Relaxed structures: VFe2Pd6

In VFe2Pd6, a fraction x of the Pd atoms was replaced by Pt. Every composition used one cell of 9 atoms with 6 of these sites, and the atoms and the lattice relaxed.

VFe2Pd6 (Fmmm), spin-polarized, relaxed in r2SCAN (doubtful):
{"group": "Fmmm", "cell": {"a": 3.904, "b": 11.198, "c": 11.742}, "sites": [["Fe", "8i", 0, 0, 0.3368], ["Pd", "8h", 0, 0.1594, 0.5], ["Pd", "16m", 0, 0.1567, 0.1676], ["V", "4a", 0, 0, 0]]}

VFe2Pd4Pt2 (C2/m), spin-polarized, relaxed in PBEsol (doubtful):
{"group": "C2/m", "cell": {"a": 11.255, "b": 3.839, "c": 8.028, "beta": 134.29}, "sites": [["Fe", "4i", 0.1662, 0.5, 0.332], ["Pd", "4i", 0.0069, 0, 0.3329], ["Pd", "4i", 0.1577, 0.5, 0.9986], ["Pt", "4i", 0.1786, 0.5, 0.6671], ["V", "2a", 0, 0, 0]]}

VFe2Pd2Pt4 (Cm), spin-polarized, relaxed in PBEsol (doubtful):
{"group": "Cm", "cell": {"a": 11.337, "b": 3.835, "c": 8.062, "beta": 134.55}, "sites": [["Fe", "2a", 0.1669, 0.5, 0.3335], ["Fe", "2a", 0.3345, 0, 0.6687], ["Pd", "2a", 0.0074, 0, 0.3337], ["Pd", "2a", 0.1592, 0.5, 0], ["Pt", "2a", 0.1758, 0.5, 0.6661], ["Pt", "2a", 0.3211, 0, 0.3315], ["Pt", "2a", 0.3456, 0, 0.0014], ["Pt", "2a", 0.491, 0.5, 0.6679], ["V", "2a", 0.4984, 0.5, 0.9972]]}

VFe2PdPt5 (Fmm2), spin-polarized, relaxed in PBEsol (doubtful):
{"group": "Fmm2", "cell": {"a": 3.832, "b": 11.499, "c": 11.373}, "sites": [["Fe", "8c", 0, 0.1664, 0.5001], ["Pd", "4a", 0, 0, 0.6586], ["Pt", "4a", 0, 0, 0.3444], ["Pt", "8c", 0, 0.1659, 0.1563], ["Pt", "8c", 0, 0.1666, 0.8425], ["V", "4a", 0, 0, 0.9993]]}

VFe2Pt6 (Fmmm), spin-polarized, relaxed in PBEsol (doubtful):
{"group": "Fmmm", "cell": {"a": 3.835, "b": 11.413, "c": 11.498}, "sites": [["Fe", "8i", 0, 0, 0.3341], ["Pt", "8h", 0, 0.1562, 0.5], ["Pt", "16m", 0, 0.1569, 0.1665], ["V", "4a", 0, 0, 0]]}
